Crystal record: LuSc5Ta2O14 (C2)

LuSc5Ta2O14 was derived from Y3TaO7 (C2221) by replacing Y by Lu, then replacing 83.3% of the Lu by Sc in an ordered pattern.

Structure relaxed by PBEsol in the program VASP. Also run on that structure: r2SCAN (VASP). Relaxed separately: the machine-learned potential MACE-MPA-0.

Computing times, on virtual CPUs of a shared server
Method | k-points | One run
PBEsol (VASP) | 3×3×3 | 4.9 min on 2 CPUs
r2SCAN (VASP) | 3×3×3 | 7.4 min on 2 CPUs
MACE-MPA-0 | n/a | 1.2 s on 1 CPU
One run is the wall time to compute the 22-atom cell from scratch, at fixed geometry with those k-points, plus any analysis of its bands, orbitals and charges, which differs between methods.

data_LuSc5Ta2O14
_symmetry_space_group_name_H-M 'C2'
_symmetry_Int_Tables_number 5
_cell_length_a 10.009
_cell_length_b 7.14
_cell_length_c 7.155
_cell_angle_alpha 90
_cell_angle_beta 90.52
_cell_angle_gamma 90
loop_
_atom_site_label
_atom_site_fract_x
_atom_site_fract_y
_atom_site_fract_z
O1 0.082 0.9998 0.251
O2 0.3551 0.0008 0.24
O3 0.1309 0.4993 0.2409
O4 0.3754 0.7131 0.0304
O5 0.3724 0.2895 0.4674
O6 0.1288 0.1969 0.5511
O7 0.3657 0.3148 0.0508
Sc1 0.2356 0.7698 0.2389
Sc2 0.2348 0.2309 0.2537
Sc3 0 0.4561 0
Lu1 0 0.5179 0.5
Ta1 0 0.9946 0
Ta2 0 0.0014 0.5

Property | PBEsol | MACE-MPA-0 | r2SCAN
Band gap (eV) | 3.36 | n/a | 3.88
Formation energy (eV/atom) | −3.395 | −3.471 | n/a
Volume per atom (Å³) | 11.62 | 12.02 | n/a
Bulk modulus (GPa) | n/a | 148 | n/a
Harmonic-mean hole mass (m_e) | 1.79 | n/a | 1.82

In PBEsol the gap is nearly direct; the valence edge is mainly O p.

At 0 K, MACE-MPA-0 finds no imaginary vibration at the zone centre. Its PBEsol energy of mixing from Lu3TaO7 and Sc3TaO7 in the C2221 structure is −13 meV/atom.